Relaxed structures from a DFT study of Se on O's site in La2O3 (P-3m1)

They can include metastable forms and reference structures, such as a clean host or a free molecule. Learned potentials proposed many of the starting structures, and made any amorphous part.

A periodic cell (La24O35Se, charge +1, atomic moments summing to 0.8 μB), relaxed in r2SCAN:
60
Lattice="7.8705 0 -6.1266 -3.9353 6.8161 -6.1266 3.9353 6.8161 6.1266" pbc="T T T"
O 5.96 5.503 -8.342
O 1.904 5.621 -8.302
Se 4.085 9.181 -7.763
La 3.911 4.551 -7.643
La 6.32 7.624 -7.64
La 1.657 7.767 -7.5
O -0.076 6.722 -6.234
O 7.852 0.155 -6.087
O 6.009 3.323 -6.076
O 5.919 10.317 -6.145
O 3.955 6.395 -6.041
La 3.921 9.126 -4.671
La 3.944 2.23 -4.56
La 7.909 2.296 -4.647
La -1.941 5.629 -4.644
La 2.051 5.598 -4.61
La 5.841 5.65 -4.602
La -0.007 9.131 -4.598
La 7.922 9.1 -4.634
La 5.908 12.592 -4.573
O 1.985 7.92 -4.074
O 5.905 8 -4.07
O 0.045 4.529 -3.998
O 3.906 11.396 -4.036
O 7.833 11.384 -4.045
O 3.976 4.449 -3.861
O 7.852 4.619 -3.865
O -1.914 7.878 -3.901
O 5.944 1.169 -3.776
O 0.032 2.273 -2.25
O 2.004 5.664 -2.187
O 5.808 5.832 -2.156
O 0.115 9.072 -2.154
O 3.938 9.107 -2.234
O 7.873 9.113 -2.24
O 1.897 12.458 -2.171
O 3.852 2.218 -2.098
O 9.88 5.817 -2.141
La 1.891 1.088 -1.499
La 0.096 4.457 -1.526
La 3.956 4.513 -1.461
La 7.843 5.081 -1.47
La 2.076 7.904 -1.536
La 5.896 8.098 -1.535
La 9.884 8.085 -1.499
La -0.052 11.348 -1.495
La 3.849 11.331 -1.531
O 0.116 6.75 -0.055
O 1.857 3.377 0.042
O 3.875 6.841 0.031
O 7.949 6.99 -0.017
O 2.017 10.239 -0.005
O 5.954 10.167 -0.024
O 5.579 3.569 0.157
La 1.935 5.717 1.524
La 5.791 5.654 1.529
La 3.957 9.08 1.464
O 5.906 7.92 2.171
O 1.966 7.99 2.151
O 3.832 4.54 2.261

A periodic cell (La24O35Se, charge +3, atomic moments summing to 0.8 μB), relaxed in r2SCAN:
60
Lattice="7.8705 0 -6.1266 -3.9353 6.8161 -6.1266 3.9353 6.8161 6.1266" pbc="T T T"
Se 3.889 7.599 -9.286
O 5.905 5.724 -8.338
O 1.894 5.729 -8.189
La 3.926 4.59 -7.646
La 6.081 7.904 -7.28
La 1.685 7.957 -7.307
O 2.125 10.138 -6.275
O 5.709 10.142 -6.254
O 2.075 3.404 -6.05
O 5.832 3.496 -6.082
O -0.167 6.959 -6.106
O 3.982 6.832 -6.007
La 7.845 2.57 -5.29
La -2.036 5.665 -4.66
La 3.928 2.343 -4.595
La 2.048 5.678 -4.611
La 3.946 9.08 -4.564
La 7.943 9.087 -4.551
La 5.857 12.503 -4.566
La 5.904 5.663 -4.52
La -0.104 9.072 -4.46
O -0.001 4.612 -4.048
O 1.915 7.986 -3.994
O 5.963 7.964 -3.968
O 7.801 11.307 -4.024
O 7.877 4.388 -3.908
O 3.959 4.547 -3.884
O 3.949 11.365 -3.932
O 5.995 1.253 -3.745
O -2.156 8.099 -3.702
O 3.888 2.285 -2.157
O 9.856 5.644 -2.23
O 2.017 5.715 -2.213
O 7.911 9.112 -2.151
O 1.965 12.471 -2.212
O -0.013 2.357 -2.082
O 5.94 5.712 -2.11
O 0.014 9.054 -2.067
O 3.971 9.088 -2.115
La 0.015 4.684 -1.687
La 1.944 1.087 -1.597
La 9.827 7.882 -1.578
La 3.958 4.569 -1.473
La 7.897 4.578 -1.479
La 2.033 7.944 -1.492
La 5.947 7.98 -1.494
La 3.899 11.346 -1.494
La 0.009 11.372 -1.504
O 1.999 3.479 0.038
O 8.008 6.725 -0.021
O 0.005 6.759 -0.031
O 3.923 6.796 0.016
O 1.993 10.298 0.05
La 2.013 5.65 1.503
La 5.915 5.676 1.501
La 3.952 9.115 1.498
O 5.912 7.941 2.117
O 3.986 4.496 2.152
O 2.011 7.939 2.155
O 3.944 6.813 6.001

A periodic cell (La24O35Se, charge +6), relaxed in r2SCAN:
60
Lattice="7.8705 0 -6.1266 -3.9353 6.8161 -6.1266 3.9353 6.8161 6.1266" pbc="T T T"
O 2.58 7.807 -9.636
O 5.318 7.796 -9.635
Se 3.936 7.203 -8.739
La 3.884 4.345 -7.485
O 3.947 8.47 -7.53
O 5.735 5.785 -7.286
O 2.068 5.872 -7.27
La 6.368 8.019 -7.056
La 1.505 8.139 -7.093
O 5.982 10.371 -6.134
O 5.792 3.078 -5.992
O -0.466 7.113 -5.973
La 7.882 2.352 -5.223
La -2.036 5.595 -4.939
La 5.922 12.434 -4.908
La 1.861 5.586 -4.652
La 3.861 2.255 -4.633
La 5.999 5.501 -4.631
O 5.874 7.862 -4.586
La 3.975 9.219 -4.61
O 1.988 7.949 -4.487
La -0.163 9.106 -4.488
La 7.966 9.162 -4.512
O 3.919 4.62 -4.16
O 7.903 4.273 -3.949
O -0.171 4.642 -3.916
O 4.126 11.445 -3.838
O 7.863 11.483 -3.793
O 3.888 2.319 -2.286
O 1.968 5.698 -2.282
O 5.982 5.679 -2.251
O 4.026 9.078 -2.26
O 9.798 5.607 -2.202
O 0.095 9.035 -2.21
O 7.773 9.004 -2.227
O 2.054 12.442 -2.131
O -0.06 2.367 -2.039
La 1.906 1.13 -1.64
La 7.865 4.448 -1.589
La 3.947 4.621 -1.572
La 0.001 4.679 -1.582
La 9.768 7.868 -1.596
La 0.031 11.377 -1.619
La 2.104 7.908 -1.496
La 3.995 11.313 -1.51
La 5.873 7.866 -1.408
O 5.951 3.562 -0.095
O 0.368 6.819 -0.055
O 3.935 6.795 -0.145
O 1.999 3.389 0.056
O 7.954 6.782 0.07
O 5.911 10.009 0.085
O 1.977 10.244 0.06
La 1.994 5.65 1.489
La 5.974 5.629 1.517
La 3.911 9.114 1.552
O 3.982 4.529 2.149
O 5.832 7.885 2.128
O 1.995 7.95 2.179
O 3.901 6.761 6.07

A periodic cell (La24O35Se, charge +5, atomic moments summing to 0.8 μB), relaxed in r2SCAN:
60
Lattice="7.8705 0 -6.1266 -3.9353 6.8161 -6.1266 3.9353 6.8161 6.1266" pbc="T T T"
O 5.857 5.651 -8.374
O 1.954 5.766 -8.175
La 3.929 4.531 -7.671
La 5.913 7.903 -7.657
La 1.882 7.809 -7.1
O 5.732 10.07 -6.306
O -0.052 6.85 -6.158
O 4.055 6.933 -6.169
O 2.047 3.365 -6.07
O 5.946 3.385 -6.084
O 7.726 6.676 -6.111
O 2.091 10.189 -6.125
O 7.76 13.553 -6.057
La 8.15 2.136 -5.338
La 3.869 2.358 -4.808
La -2.022 5.638 -4.651
La 5.861 5.777 -4.681
La 7.871 9.078 -4.635
La 1.943 5.612 -4.538
La -0.037 9.077 -4.502
La 3.987 9.114 -4.525
La 5.958 12.694 -4.402
O -0.031 4.504 -4
O 3.928 4.595 -3.979
O 1.978 7.927 -4.033
O -2.069 7.989 -3.955
O 7.76 11.343 -3.983
O 4.014 11.432 -3.992
O 5.923 7.945 -3.91
O 7.844 3.901 -3.569
O 6.582 1.484 -3.475
Se 6.322 3.169 -3.046
O 4.169 2.203 -2.311
O 6.038 5.626 -2.173
O 1.96 5.656 -2.168
O 9.787 5.653 -2.243
O 7.882 9.088 -2.184
O 1.957 12.479 -2.178
O 0.103 2.235 -2.058
O 0.003 9.024 -2.112
O 3.949 9.068 -2.09
La 2.169 1.107 -1.724
La -0.049 4.59 -1.612
La 9.843 7.935 -1.64
La 3.936 4.574 -1.495
La 1.977 7.926 -1.503
La 5.928 7.938 -1.538
La -0.024 11.33 -1.484
La 3.9 11.34 -1.49
La 8.02 4.771 -1.064
O 2.129 3.434 0.009
O 3.887 6.646 0.029
O 1.946 10.238 -0.003
O 8.124 6.917 0.061
La 2.024 5.637 1.501
La 3.937 9.067 1.473
La 5.851 5.633 1.558
O 1.971 7.921 2.076
O 5.953 7.931 2.067
O 3.932 4.513 2.232

A periodic cell (La24O35Se, charge +6), relaxed in r2SCAN:
60
Lattice="7.8705 0 -6.1266 -3.9353 6.8161 -6.1266 3.9353 6.8161 6.1266" pbc="T T T"
O 5.929 5.571 -8.519
O 2.068 5.586 -8.412
O 4.048 9.092 -8.414
La 2.143 7.877 -7.721
La 5.84 7.779 -7.513
La 3.986 4.593 -7.433
O 3.982 6.793 -6.196
O 5.915 9.906 -6.171
O 5.963 3.517 -6.075
O 0.177 6.677 -6.071
O 7.856 6.876 -6.077
O 2.051 10.258 -6.043
O -2.595 7.532 -5.168
O 7.83 12.078 -5.128
La 0.183 9.092 -4.783
La -1.517 5.365 -4.696
La 7.89 8.975 -4.675
La 3.969 2.29 -4.602
La 7.767 2.596 -4.605
La 2.101 5.708 -4.558
La 5.473 12.539 -4.611
La 6.009 5.748 -4.5
La 3.96 9.121 -4.548
O 6.005 1.097 -4.117
O 4.04 4.575 -3.961
O 2.052 7.979 -3.977
O 0.287 4.313 -3.875
O 5.93 7.964 -3.911
O 8.085 4.72 -3.78
O 3.671 11.427 -3.693
O -0.197 8.74 -2.492
O 7.889 9.318 -2.347
O 4.198 2.329 -2.187
O 2.031 5.713 -2.108
O 6.024 5.704 -2.085
O 3.974 9.073 -2.118
O 0.028 2.148 -1.932
La 4.052 4.615 -1.564
La 1.988 7.944 -1.572
La 2.235 1.443 -1.483
La 0.072 4.522 -1.514
La 5.962 8.022 -1.514
La 9.698 8.106 -1.528
La -0.178 10.86 -1.539
La 7.932 4.526 -1.441
La 4.134 11.258 -1.378
O 10.094 5.767 -1.236
O 1.207 12.852 -1.13
O 6.007 10.228 -0.091
O 2.094 3.495 -0.03
Se 0.096 13.486 0.02
O 3.976 6.816 0.094
O 7.725 6.884 0.123
O 2.002 10.078 0.084
La 2.077 5.683 1.322
La 5.811 5.698 1.378
La 3.983 8.879 1.626
O 3.935 4.496 2.27
O 1.958 7.83 2.28
O 6.002 7.884 2.33

A periodic cell (La24O35Se, charge +6), relaxed in r2SCAN:
60
Lattice="7.8705 0 -6.1266 -3.9353 6.8161 -6.1266 3.9353 6.8161 6.1266" pbc="T T T"
O 5.846 5.584 -8.468
O 1.89 5.744 -8.473
O 3.834 9.067 -8.39
La 5.773 7.819 -7.733
La 3.842 4.683 -7.499
La 2 7.916 -7.393
O 5.755 3.564 -6.192
O 3.929 6.797 -6.182
O 2.127 3.403 -6.086
O 7.816 6.737 -6.048
O 0.122 6.781 -6.042
O 5.722 10.207 -6.011
O 6.523 0.863 -5.212
O 7.843 12.19 -5.2
La 7.767 8.932 -4.799
La 3.892 2.315 -4.689
La -1.596 5.639 -4.658
La 8.111 2.633 -4.557
La 0.014 9.041 -4.59
La 5.408 12.296 -4.638
La 2.051 5.603 -4.492
La 5.962 5.672 -4.537
La 3.917 9.006 -4.534
O -2.053 7.896 -4.12
O 5.883 7.887 -3.95
O 0.12 4.387 -3.873
O 3.992 4.506 -3.906
O 1.978 7.893 -3.934
O 3.605 11.267 -3.794
O 8.101 4.757 -3.678
O 7.687 9.452 -2.506
O 4.157 2.155 -2.34
O -0.066 8.829 -2.176
O 1.998 5.601 -2.056
O 5.899 5.682 -2.102
O 3.964 9.056 -2.101
O -0.056 2.137 -1.887
O 1.827 12.572 -1.806
La 2.153 1.245 -1.558
La 9.531 8.395 -1.606
La -0.026 4.531 -1.5
La 4.016 4.473 -1.522
La 2.021 7.857 -1.528
La 5.894 7.973 -1.526
La 0.137 10.973 -1.496
La 7.725 4.477 -1.365
La 3.899 11.315 -1.442
O 10.513 6.157 -1.164
O 5.884 3.369 -0.061
Se 11.605 6.802 -0.021
O 1.985 10.083 -0.012
O 2.023 3.439 0.075
O 3.949 6.822 0.127
O 7.721 6.774 0.12
La 2.03 5.746 1.307
La 3.896 8.984 1.549
La 5.717 5.741 1.619
O 1.862 7.922 2.223
O 5.909 8.001 2.245
O 3.819 4.497 2.311

A periodic cell (La24O35Se, charge +4), relaxed in r2SCAN:
60
Lattice="7.8705 0 -6.1266 -3.9353 6.8161 -6.1266 3.9353 6.8161 6.1266" pbc="T T T"
O 5.906 5.542 -8.456
O 1.967 5.699 -8.347
O 3.963 9.156 -8.291
La 5.845 7.851 -7.716
La 2.028 8.011 -7.606
La 3.908 4.69 -7.442
O 2.1 3.427 -6.161
O 4.006 6.835 -6.201
O 5.932 9.914 -6.225
Se 7.738 13.495 -6.17
O 5.895 3.477 -6.141
O 0.066 6.69 -6.071
O 7.837 6.802 -6.072
O 7.787 12.089 -5.07
La 7.802 9.021 -4.791
La -0.051 9.017 -4.727
La 3.917 2.369 -4.565
La -1.612 5.545 -4.649
La 2.036 5.66 -4.58
La 3.985 9.035 -4.646
La 7.856 2.508 -4.504
La 6.03 5.729 -4.51
La 5.514 12.71 -4.529
O -2.144 7.833 -4.31
O 1.984 7.948 -4.059
O 3.84 11.314 -4.008
O 5.893 1.266 -3.875
O 0.174 4.338 -3.9
O 4.031 4.624 -3.926
O 5.936 7.927 -3.914
O 8.094 4.721 -3.679
O 7.774 9.468 -2.465
O -0.043 8.849 -2.357
O 3.958 9.058 -2.196
O 1.993 12.411 -2.163
O 3.968 2.319 -2.089
O 1.992 5.668 -2.144
O 5.999 5.721 -2.06
O -0.005 2.056 -1.98
La 2.127 1.103 -1.577
La 2.021 7.903 -1.616
La 9.564 8.306 -1.572
La 0.173 10.991 -1.586
La 0.053 4.453 -1.514
La 4.025 4.589 -1.512
La 5.939 8.037 -1.514
La 3.987 11.288 -1.517
La 7.875 4.53 -1.336
O 10.422 6.006 -1.143
O 5.977 3.468 -0.089
O 1.895 3.536 0.043
O 7.885 7.064 -0.024
O 1.979 10.088 -0.043
O 3.933 6.824 0.071
La 1.995 5.702 1.284
La 5.78 5.635 1.545
La 3.925 8.916 1.558
O 3.842 4.477 2.2
O 1.884 7.889 2.236
O 5.951 7.912 2.205

A periodic cell (La24O35Se, charge +4), relaxed in r2SCAN:
60
Lattice="7.8705 0 -6.1266 -3.9353 6.8161 -6.1266 3.9353 6.8161 6.1266" pbc="T T T"
O 1.965 5.724 -8.375
O 5.996 5.726 -8.399
O 4.011 9.174 -8.343
La 3.966 4.733 -7.661
La 2.081 7.999 -7.684
La 5.881 7.943 -7.476
O 3.965 6.814 -6.208
O 5.932 10.043 -6.175
O 5.874 3.574 -6.1
O 0.017 6.595 -6.149
Se -3.776 6.955 -6.029
O 1.894 10.207 -6.049
O -2.52 7.654 -4.93
La 0.013 9.143 -4.801
La 7.839 9.199 -4.658
La 3.884 2.365 -4.616
La 7.692 2.659 -4.555
La -1.638 5.342 -4.588
La 1.954 5.618 -4.624
La 3.886 9.057 -4.641
La 5.731 12.57 -4.596
La 5.882 5.755 -4.525
O 7.9 11.653 -4.388
O 1.893 7.933 -4.091
O 3.905 11.331 -4.06
O 5.88 1.246 -3.972
O 5.919 7.984 -3.983
O 3.936 4.607 -3.937
O 7.943 4.796 -3.774
O 0.134 4.159 -3.68
O -0.19 8.947 -2.444
O 7.744 9.352 -2.295
O 1.992 12.39 -2.255
O 1.944 5.726 -2.23
O 3.881 9.024 -2.216
O 4.036 2.336 -2.126
O 5.921 5.711 -2.079
O 10.032 5.821 -1.715
La 2.341 0.961 -1.606
La 1.868 7.933 -1.647
La 5.889 8.001 -1.569
La 0.04 11.156 -1.599
La 3.98 11.291 -1.596
La 3.914 4.624 -1.499
La 9.526 8.12 -1.508
La 0.089 4.624 -1.358
La 7.931 4.624 -1.408
O 0.096 1.599 -0.977
O 0.036 6.842 -0.071
O 7.82 7.02 -0.068
O 2.039 10.15 -0.018
O 5.851 10.242 -0.003
O 1.98 3.755 0.074
O 3.88 6.801 0.06
La 3.971 8.957 1.262
La 5.84 5.649 1.471
La 2.038 5.793 1.548
O 3.907 4.51 2.184
O 5.893 7.959 2.214
O 1.995 8.093 2.3

A periodic cell (La24O35Se, charge +2), relaxed in r2SCAN:
60
Lattice="7.8705 0 -6.1266 -3.9353 6.8161 -6.1266 3.9353 6.8161 6.1266" pbc="T T T"
O 5.919 5.681 -8.387
O 1.939 5.644 -8.299
O 4.023 9.111 -8.324
La 1.999 7.936 -7.672
La 3.896 4.573 -7.638
La 5.84 7.863 -7.431
O 0.189 6.792 -6.202
O 3.948 6.784 -6.175
O 6.05 3.427 -6.104
O 5.903 9.947 -6.075
O 1.921 10.153 -6.113
O -2.379 7.688 -5.114
La -0.016 9.007 -4.817
La 3.928 2.237 -4.671
La 1.996 5.648 -4.695
La -1.911 5.383 -4.588
La 3.903 9.022 -4.579
La 7.798 9.044 -4.581
La 5.786 12.433 -4.555
La 7.779 2.506 -4.539
La 5.974 5.651 -4.535
O 5.903 1.14 -3.959
O 0.072 4.444 -4.027
O 3.995 4.526 -4.022
O 1.914 7.943 -4.014
O 3.89 11.273 -3.963
O 5.861 7.866 -3.905
O 7.829 11.297 -3.908
O 8.083 4.716 -3.723
O -0.229 8.85 -2.448
O 0.033 2.26 -2.252
O 3.977 2.283 -2.221
O 1.994 5.686 -2.249
O 1.975 12.42 -2.214
O 5.961 5.602 -2.123
O 3.866 9.035 -2.138
O 7.793 9.11 -2.134
La 2.082 1.13 -1.626
La 0.056 4.514 -1.58
La 3.955 4.533 -1.586
La 1.881 7.905 -1.622
La 9.775 8.146 -1.579
La 0.076 11.069 -1.633
La 5.862 7.909 -1.468
La 3.943 11.316 -1.505
La 7.929 4.568 -1.365
O 10.173 5.825 -1.137
O 1.958 3.608 -0.077
O -0.015 6.779 -0.024
O 3.912 6.776 0.005
O 1.816 10.135 -0.041
O 5.901 10.192 -0.027
Se 0.012 13.602 -0.018
O 7.692 6.782 0.053
La 2.025 5.696 1.27
La 5.87 5.621 1.496
La 3.962 8.981 1.473
O 5.92 7.917 2.12
O 3.844 4.467 2.157
O 1.939 7.878 2.214

A periodic cell (La48O71Se), relaxed in r2SCAN:
120
Lattice="-11.8058 -6.8161 0 0 -13.6322 0 -7.8705 0 12.2532" pbc="T T T"
O -11.805 -13.632 0.001
O -7.871 -13.633 0.008
O -5.902 -10.225 0.001
O -1.968 -10.23 0.004
O -7.873 -6.813 0.003
O -5.902 -3.409 0.001
O -1.962 -3.409 0.002
Se 0.001 -0.001 0.001
La -5.929 -14.784 1.519
La -9.838 -14.738 1.518
La -7.843 -11.377 1.517
La -3.902 -11.379 1.521
La -11.805 -11.326 1.521
La -5.878 -7.965 1.503
La -1.969 -7.927 1.503
La -7.901 -4.564 1.522
La -3.956 -4.561 1.504
La -11.81 -18.063 1.657
La -9.736 -8.006 1.657
La -2.064 -1.198 1.658
O -7.891 -15.911 2.173
O -11.803 -15.82 2.221
O -9.832 -12.476 2.173
O -5.887 -12.512 2.173
O -7.796 -9.133 2.221
O -3.919 -9.098 2.157
O -5.916 -5.69 2.157
O -1.967 -5.664 2.157
O -4.009 -2.315 2.222
O -1.97 -12.503 2.277
O -11.798 -9.09 2.276
O -9.84 -5.675 2.276
O -13.787 -14.755 3.948
O -5.883 -7.947 3.949
O -3.94 -4.565 3.949
O -11.815 -18.123 4.044
O -9.832 -14.75 3.98
O -5.922 -14.773 3.981
O -11.806 -11.369 3.982
O -7.856 -11.376 3.979
O -3.941 -11.357 3.982
O -13.816 -7.989 4.044
O -9.786 -7.972 4.044
O -7.863 -4.541 3.982
La -7.885 -15.909 4.625
La -13.783 -12.496 4.611
La -9.834 -12.483 4.624
La -5.891 -12.507 4.625
La -3.929 -9.081 4.611
La -5.899 -5.69 4.612
La -13.781 -19.32 4.661
La -11.819 -15.846 4.669
La -11.796 -9.092 4.661
La -7.813 -9.107 4.67
La -9.839 -5.671 4.66
La -3.979 -2.313 4.67
O -13.802 -17.012 6.143
O -15.74 -13.633 6.127
O -11.846 -13.645 6.112
O -7.869 -13.633 6.137
O -13.782 -10.267 6.143
O -9.837 -10.225 6.127
O -5.893 -10.184 6.111
O -15.74 -6.817 6.127
O -11.804 -6.817 6.117
O -7.829 -6.805 6.143
O -9.838 -3.409 6.127
O -5.872 -3.438 6.112
La -15.696 -18.137 7.585
La -13.777 -14.761 7.644
La -9.835 -14.778 7.594
La -15.746 -11.369 7.644
La -7.878 -11.357 7.594
La -11.861 -11.343 7.584
La -9.84 -7.967 7.63
La -5.891 -7.954 7.643
La -13.782 -7.945 7.629
La -7.856 -4.603 7.585
La -11.79 -4.54 7.629
La -5.895 -1.13 7.594
O -9.889 -12.478 8.21
O -5.859 -12.461 8.211
O -7.86 -2.327 8.21
O -15.735 -15.886 8.306
O -11.811 -15.908 8.273
O -13.791 -12.502 8.306
O -15.734 -9.093 8.272
O -11.817 -9.075 8.275
O -7.869 -9.081 8.273
O -13.752 -5.678 8.273
O -9.842 -5.699 8.274
O -5.887 -5.695 8.306
O -15.665 -18.136 10.033
O -9.835 -14.775 9.978
O -7.877 -11.359 9.978
O -11.878 -11.317 10.033
O -17.704 -7.947 9.978
O -7.871 -4.63 10.033
O -17.708 -14.785 10.098
O -13.759 -14.76 10.099
O -15.755 -11.352 10.097
O -9.843 -7.973 10.082
O -13.788 -7.938 10.081
O -11.784 -4.539 10.081
La -17.612 -19.251 10.597
La -9.938 -12.444 10.597
La -7.865 -2.387 10.597
La -11.774 -15.887 10.733
La -15.772 -9.071 10.733
La -11.831 -9.073 10.737
La -7.869 -9.124 10.733
La -13.745 -5.666 10.735
La -9.838 -5.71 10.737
La -15.719 -15.89 10.753
La -17.706 -12.522 10.751
La -13.797 -12.485 10.751
O -11.805 -6.817 12.247
O -17.711 -17.041 12.251
O -11.801 -13.637 12.251
O -17.705 -10.221 12.251

A periodic cell (La48O71Se, charge +2), relaxed in r2SCAN:
120
Lattice="-11.8058 -6.8161 0 0 -13.6322 0 -7.8705 0 12.2532" pbc="T T T"
O -11.799 -13.655 0.02
O -7.861 -13.625 0.013
O -4.086 -13.579 0.017
O -5.921 -10.207 0.016
O -1.985 -3.566 0.003
La -5.937 -14.752 1.536
La -9.828 -14.745 1.506
La -11.859 -11.393 1.543
La -7.829 -11.39 1.53
La -5.888 -7.961 1.513
La -1.991 -7.916 1.514
La -7.964 -4.608 1.474
La -3.976 -4.579 1.538
La -11.88 -18.012 1.63
La -3.957 -11.365 1.571
La -9.743 -8.125 1.655
La -2.085 -1.207 1.661
O -9.996 -5.788 2.029
O -7.884 -15.951 2.132
O -5.958 -5.678 2.147
O -11.811 -15.809 2.208
O -9.832 -12.471 2.158
O -5.896 -12.492 2.236
O -2 -12.516 2.242
O -11.839 -9.125 2.242
O -7.794 -9.146 2.239
O -3.929 -9.087 2.176
O -2.009 -5.687 2.206
O -4.009 -2.311 2.214
O -7.978 -4.604 3.882
O -11.819 -18.123 3.982
O -13.787 -14.758 3.954
O -9.81 -14.752 3.988
O -5.938 -14.772 3.987
O -11.826 -11.391 3.984
O -7.856 -11.375 3.995
O -3.917 -11.337 4.039
O -13.827 -7.992 4.047
O -9.801 -8.014 4.019
O -5.894 -7.937 3.972
O -3.985 -4.558 3.988
La -7.878 -15.97 4.556
La -11.827 -15.85 4.638
La -9.834 -12.462 4.586
La -3.93 -9.044 4.638
La -9.908 -5.73 4.632
La -5.962 -5.685 4.605
La -13.765 -19.334 4.661
La -13.823 -12.503 4.653
La -5.885 -12.501 4.67
La -11.827 -9.118 4.661
La -7.807 -9.12 4.692
La -3.999 -2.303 4.683
O -9.852 -17.023 6.143
O -11.795 -13.687 6.149
O -15.725 -13.639 6.126
O -13.764 -10.28 6.139
O -5.901 -10.185 6.131
O -11.787 -6.797 6.055
O -7.885 -6.761 6.126
O -6.008 -3.415 6.1
O -3.94 -0.002 6.129
O -13.66 -16.949 6.227
O -7.872 -13.635 6.194
O -9.846 -10.304 6.164
La -9.787 -14.747 7.393
La -15.675 -18.13 7.582
La -15.735 -11.385 7.637
La -7.888 -11.363 7.631
La -11.839 -11.348 7.601
La -9.839 -7.954 7.637
La -5.861 -7.954 7.629
La -13.793 -7.93 7.609
La -7.881 -4.592 7.599
La -5.929 -1.136 7.621
La -13.69 -14.769 7.694
La -11.764 -4.46 7.679
O -5.849 -12.46 8.232
O -15.751 -9.097 8.243
O -11.82 -9.06 8.25
O -15.693 -15.881 8.293
O -13.776 -12.51 8.306
O -7.861 -9.072 8.263
O -13.727 -5.655 8.256
O -9.865 -5.686 8.293
O -5.886 -5.691 8.281
O -9.883 -12.581 8.371
O -7.962 -2.278 8.366
O -11.573 -15.774 8.517
O -15.66 -18.132 10.031
O -11.901 -11.257 10.034
O -7.852 -11.329 10.02
O -17.682 -7.944 10.006
O -13.79 -7.92 10.04
O -7.843 -4.686 10.041
O -17.672 -14.786 10.071
O -13.732 -14.78 10.111
O -15.752 -11.353 10.084
O -9.841 -7.976 10.084
O -11.802 -4.503 10.097
La -17.576 -19.242 10.587
La -15.696 -15.887 10.745
La -17.662 -12.558 10.738
La -9.955 -12.191 10.701
La -15.722 -9.07 10.717
La -7.834 -9.065 10.726
La -11.852 -9.009 10.725
La -13.739 -5.661 10.729
La -7.676 -2.533 10.697
La -13.787 -12.488 10.761
La -9.854 -5.698 10.751
La -11.822 -15.914 10.881
O -9.295 -14.452 11.298
O -17.706 -17.009 12.248
O -13.684 -16.994 12.179
O -17.716 -10.2 12.217
O -9.828 -10.245 12.238
O -15.718 -6.825 12.226
O -11.822 -6.821 12.243
Se -7.903 -0.026 12.248

A periodic cell (La48O71Se, charge +4), relaxed in r2SCAN:
120
Lattice="-11.8058 -6.8161 0 0 -13.6322 0 -7.8705 0 12.2532" pbc="T T T"
O -11.81 -13.667 0.035
O -7.872 -13.621 0.025
O -4.102 -13.619 0.012
O -10.02 -5.828 1.407
La -5.94 -14.759 1.524
La -9.82 -14.73 1.515
La -3.894 -11.407 1.54
La -5.869 -7.981 1.543
La -1.998 -7.933 1.531
La -7.877 -4.622 1.454
La -3.995 -4.607 1.544
La -11.83 -17.939 1.566
La -11.85 -11.46 1.619
La -7.838 -11.423 1.551
La -9.743 -8.173 1.62
La -2.087 -1.28 1.642
O -1.857 -12.579 2.042
O -7.888 -15.982 2.107
O -11.799 -15.788 2.232
O -9.835 -12.474 2.217
O -5.873 -12.474 2.195
O -11.825 -9.161 2.234
O -7.803 -9.168 2.231
O -3.916 -9.14 2.19
O -5.939 -5.7 2.193
O -2.031 -5.694 2.228
O -4.009 -2.335 2.19
O -8.033 -4.66 3.816
O -11.717 -18.16 3.911
O -13.79 -14.773 3.988
O -9.795 -14.754 3.996
O -5.959 -14.767 3.963
O -7.852 -11.391 3.998
O -3.825 -11.41 3.968
O -13.828 -7.983 4.006
O -5.89 -7.982 4.026
O -9.808 -7.949 3.984
O -4.007 -4.562 3.984
O -11.859 -11.393 4.07
La -7.895 -16 4.52
La -13.664 -19.341 4.621
La -11.803 -15.859 4.648
La -9.838 -12.475 4.638
La -5.851 -12.485 4.613
La -3.907 -9.106 4.642
La -5.965 -5.714 4.627
La -4.005 -2.305 4.644
La -13.879 -12.522 4.679
La -11.824 -9.094 4.665
La -7.835 -9.138 4.687
La -9.871 -5.733 4.8
O -11.825 -6.798 6.011
O -9.828 -10.266 6.143
O -5.865 -10.32 6.136
O -3.932 -6.808 6.114
O -7.89 -6.715 6.113
O -6.026 -3.356 6.115
O -13.626 -17.017 6.186
O -11.76 -13.734 6.189
O -7.863 -13.643 6.236
O -13.917 -10.191 6.206
O -9.786 -3.367 6.17
O -4.02 -0.062 6.172
La -9.775 -14.75 7.463
La -5.981 -1.107 7.469
La -15.709 -18.177 7.618
La -7.848 -11.364 7.648
La -11.844 -11.349 7.593
La -13.876 -7.962 7.637
La -9.853 -7.984 7.635
La -5.835 -7.928 7.603
La -7.87 -4.569 7.634
La -13.688 -14.763 7.678
La -15.753 -11.313 7.695
La -11.806 -4.459 7.718
O -11.852 -9.072 8.215
O -7.839 -9.055 8.217
O -9.895 -5.694 8.239
O -15.685 -15.894 8.252
O -13.789 -12.497 8.278
O -13.752 -5.69 8.265
O -5.869 -5.662 8.271
O -5.864 -12.559 8.414
O -9.869 -12.544 8.367
O -11.572 -15.784 8.541
O -15.974 -8.986 8.492
O -7.881 -2.23 8.541
O -17.652 -14.747 10.015
O -11.902 -11.264 10.024
O -7.868 -11.249 10.042
O -13.8 -7.978 10.017
O -9.872 -7.988 10.038
O -7.888 -4.799 10.017
O -15.637 -18.082 10.064
O -13.732 -14.764 10.088
O -15.726 -11.332 10.116
O -11.813 -4.512 10.121
La -15.692 -15.825 10.73
La -17.642 -12.541 10.743
La -9.946 -12.144 10.687
La -11.869 -9.024 10.716
La -7.836 -8.97 10.698
La -9.914 -5.758 10.737
La -13.759 -5.71 10.735
La -17.597 -18.933 10.752
La -13.777 -12.485 10.752
La -7.894 -2.74 10.847
La -11.871 -15.916 10.894
La -15.665 -9.086 10.859
O -9.264 -14.372 11.309
O -18.316 -7.548 11.295
O -17.73 -16.885 12.146
O -13.706 -17.009 12.222
O -17.773 -10.307 12.207
O -9.822 -10.208 12.245
O -13.841 -10.148 12.193
O -15.474 -6.878 12.194
O -11.809 -6.851 12.244
O -9.79 -3.536 12.199
Se -7.86 -0.023 12.235
